Relaxed structures: BaRuO3

In BaRuO3, one O atom in 18 (site 2 of 2) was replaced by F or S. All runs used one cell of 30 atoms, in which the atoms and the lattice relaxed.

BaRuO3 (R-3m), relaxed in HSE03:
{"group": "R-3m", "cell": {"a": 5.74, "c": 21.399}, "sites": [["Ba", "3a", 0, 0, 0], ["Ba", "6c", 0, 0, 0.2184], ["O", "9e", 0, 0.5, 0], ["O", "18h", 0.0237, 0.5119, 0.2257], ["Ru", "3b", 0, 0, 0.5], ["Ru", "6c", 0, 0, 0.383]]}

F substituting for O (site 2 of 2) in BaRuO3 (R-3m), 1 in 18, relaxed in r2SCAN:
30
Lattice="-2.8964 4.9951 0.0163 2.8777 4.9843 0 0.0469 -3.35 -14.324" pbc="T T T"
Ba -2.763 1.595 -14.248
O -1.198 4.015 -14.107
Ru 0.111 -0.064 -13.289
O -1.273 0.735 -12.1
O 0.04 -1.58 -11.967
O 1.389 0.756 -11.967
Ba 0.038 3.301 -11.765
Ru 0.009 -0.005 -10.742
Ba -0.028 6.662 -9.594
O -0.032 1.576 -9.5
O 1.497 4.224 -9.5
O -1.566 4.227 -9.425
Ru -0.047 0.027 -8.24
Ba -0.052 3.353 -7.17
O 1.362 5.86 -7.184
O 1.371 0.866 -7.135
O 2.813 3.364 -7.135
Ru -0.057 6.679 -6.061
Ba -0.001 0 -4.772
O -1.561 2.446 -4.814
O 1.498 2.458 -4.785
O -0.021 5.113 -4.814
Ru -0.063 6.682 -3.554
Ba -0.013 3.33 -2.536
F 1.525 5.765 -2.415
O -1.405 5.954 -2.245
O -0.103 8.208 -2.245
Ru 0.032 6.627 -1.026
O -1.253 2.398 -0.141
O 0.175 4.871 -0.141

F substituting for O (site 2 of 2) in BaRuO3 (R-3m), 1 in 18, relaxed in PBEsol:
30
Lattice="-2.8683 4.9429 0.0144 2.8465 4.9304 0 0.0429 -3.3117 -14.2909" pbc="T T T"
Ba -2.699 1.558 -14.216
O -1.118 3.932 -14.019
Ru 0.153 -0.088 -13.271
O -1.242 0.717 -12.106
O 0.057 -1.581 -11.928
O 1.398 0.742 -11.928
Ba 0.044 3.261 -11.711
Ru 0.005 -0.003 -10.722
Ba -0.057 6.607 -9.57
O -0.057 1.583 -9.494
O 1.447 4.188 -9.494
O -1.572 4.195 -9.37
Ru -0.095 0.055 -8.221
Ba -0.097 3.343 -7.163
O 1.265 5.844 -7.225
O 1.278 0.897 -7.089
O 2.709 3.375 -7.089
Ru -0.103 6.633 -6.049
Ba -0.013 0.007 -4.78
O -1.559 2.43 -4.82
O -0.038 5.065 -4.82
O 1.463 2.442 -4.734
Ru -0.061 6.609 -3.532
Ba -0.012 3.294 -2.543
F 1.544 5.682 -2.454
O -1.382 5.884 -2.214
O -0.094 8.116 -2.214
Ru 0.071 6.533 -1.017
O -1.163 2.333 -0.178
O 0.245 4.771 -0.178

F substituting for O (site 2 of 2) in BaRuO3 (R-3m), 1 in 18, relaxed in HSE06:
30
Lattice="-2.9232 4.9868 0.0526 2.8571 4.9486 0 0.1528 -3.3873 -14.3347" pbc="T T T"
Ba -2.641 1.525 -14.215
O -1.097 3.932 -14.052
Ru 0.266 -0.154 -13.303
O -1.08 0.623 -12.151
O 0.161 -1.617 -11.941
O 1.481 0.669 -11.941
Ba 0.139 3.219 -11.733
Ru 0.125 -0.072 -10.692
O -0.025 1.518 -9.514
O 1.53 4.212 -9.514
Ba 0.028 6.582 -9.498
O -1.488 4.158 -9.353
Ru -0.004 0.002 -8.28
O 1.335 5.827 -7.184
O 1.364 0.865 -7.121
Ba -0.056 3.331 -7.147
O 2.79 3.335 -7.121
Ru -0.115 6.665 -6.002
Ba -0.054 0.031 -4.844
O -1.595 2.435 -4.809
O 1.433 2.471 -4.781
O -0.05 5.113 -4.809
Ru -0.124 6.67 -3.574
Ba -0.002 3.3 -2.528
F 1.467 5.751 -2.43
O -1.388 5.947 -2.197
O -0.13 8.126 -2.197
Ru 0.051 6.569 -0.996
O -1.229 2.352 -0.151
O 0.206 4.837 -0.151

S substituting for O (site 2 of 2) in BaRuO3 (R-3m), 1 in 18, relaxed in r2SCAN:
30
Lattice="-2.8767 5.0323 -0.0113 2.9197 5.0571 0 -0.0427 -3.3467 -14.5273" pbc="T T T"
O -0.241 1.85 -14.343
O 1.196 4.341 -14.343
Ba -0.035 6.763 -14.176
Ru -0.14 0.081 -13.439
O -0.055 -1.512 -12.193
O 1.282 0.804 -12.193
O -1.419 0.819 -12.046
Ba -0.027 3.387 -11.942
Ru -0.018 0.01 -10.895
O -1.518 4.248 -9.677
Ba 0.035 6.723 -9.728
O 0.027 1.549 -9.608
O 1.592 4.259 -9.608
Ru 0.035 -0.02 -8.38
O -1.397 0.806 -7.278
O -2.833 3.314 -7.324
Ba 0.054 3.34 -7.307
O -1.366 5.853 -7.324
Ru 0.063 6.706 -6.205
Ba 0.072 -0.042 -4.994
O -1.507 2.463 -4.994
O 1.57 2.465 -4.983
O 0.033 5.131 -4.994
Ru 0.073 6.701 -3.721
Ba 0.003 3.37 -2.652
O -1.231 5.976 -2.419
O 0.048 8.192 -2.419
S 1.632 5.8 -2.262
Ru -0.065 6.78 -1.019
O 1.221 2.667 -0.151

S substituting for O (site 2 of 2) in BaRuO3 (R-3m), 1 in 18, relaxed in PBEsol:
30
Lattice="-2.8444 4.9759 -0.0106 2.887 5.0005 0 -0.0406 -3.3102 -14.4738" pbc="T T T"
O -0.287 1.868 -14.269
O 1.126 4.315 -14.269
Ba 2.785 1.726 -14.101
Ru -0.166 0.096 -13.398
O -0.061 -1.494 -12.163
O 1.263 0.799 -12.163
O -1.423 0.821 -11.984
Ba -0.028 3.35 -11.9
Ru -0.013 0.007 -10.857
O -1.474 4.185 -9.658
Ba 0.052 6.637 -9.682
O 0.045 1.529 -9.561
O 1.585 4.197 -9.561
Ru 0.067 -0.038 -8.343
O -2.759 3.255 -7.303
Ba 0.081 3.287 -7.271
O -1.311 5.762 -7.303
O -1.338 0.772 -7.227
Ru 0.092 6.614 -6.19
Ba 0.079 -0.046 -4.961
O -1.464 2.418 -4.963
O 1.569 2.428 -4.982
O 0.061 5.059 -4.963
Ru 0.078 6.622 -3.682
Ba -0.003 3.336 -2.671
O -1.259 5.902 -2.426
O 0.033 8.14 -2.426
S 1.61 5.738 -2.221
Ru -0.099 6.725 -1.033
O 1.149 2.67 -0.207

S substituting for O (site 2 of 2) in BaRuO3 (R-3m), 1 in 18, relaxed in HSE06:
30
Lattice="-2.8637 5.0391 -0.0212 2.9322 5.0786 0 -0.0761 -3.3418 -14.4637" pbc="T T T"
O -0.271 1.891 -14.284
O 1.159 4.367 -14.284
Ba -0.03 6.789 -14.146
Ru -0.152 0.088 -13.353
O -0.114 -1.512 -12.149
O 1.252 0.855 -12.149
O -1.407 0.812 -12.018
Ba -0.017 3.395 -11.906
Ru -0.004 0.002 -10.863
O -1.47 4.234 -9.682
Ba 0.089 6.72 -9.67
O -0.027 1.5 -9.548
O 1.62 4.352 -9.548
Ru 0.057 -0.033 -8.358
O -2.768 3.317 -7.339
Ba 0.05 3.357 -7.314
O -1.324 5.817 -7.339
O -1.417 0.818 -7.198
Ru 0.067 6.733 -6.159
Ba 0.04 -0.023 -5.011
O 1.583 2.472 -4.982
O -1.614 2.595 -4.973
O -0.122 5.179 -4.973
Ru 0.074 6.729 -3.74
Ba 0.002 3.385 -2.577
O -1.175 6.007 -2.378
O 0.075 8.171 -2.378
S 1.644 5.823 -2.305
Ru -0.007 6.775 -0.999
O 1.153 2.72 -0.135

S substituting for O (site 2 of 2) in BaRuO3 (R-3m), 1 in 18, relaxed in HSE03:
30
Lattice="-2.8635 5.0371 -0.0204 2.9305 5.0758 0 -0.0737 -3.3413 -14.4634" pbc="T T T"
O -0.271 1.89 -14.285
O 1.158 4.366 -14.285
Ba -0.033 6.787 -14.137
Ru -0.157 0.091 -13.358
O -0.111 -1.508 -12.148
O 1.25 0.85 -12.148
O -1.413 0.816 -12.014
Ba -0.019 3.395 -11.899
Ru -0.009 0.005 -10.861
O -1.476 4.236 -9.682
Ba 0.084 6.719 -9.669
O -0.024 1.505 -9.55
O 1.616 4.344 -9.55
Ru 0.055 -0.032 -8.357
O -2.768 3.312 -7.336
Ba 0.052 3.354 -7.296
O -1.322 5.817 -7.336
O -1.405 0.811 -7.2
Ru 0.07 6.727 -6.164
Ba 0.047 -0.027 -5.007
O 1.581 2.471 -4.982
O -1.597 2.581 -4.972
O -0.103 5.169 -4.972
Ru 0.076 6.724 -3.739
Ba 0.003 3.382 -2.596
O -1.176 6.005 -2.38
O 0.073 8.168 -2.38
S 1.641 5.82 -2.295
Ru -0.015 6.776 -0.996
O 1.155 2.717 -0.145
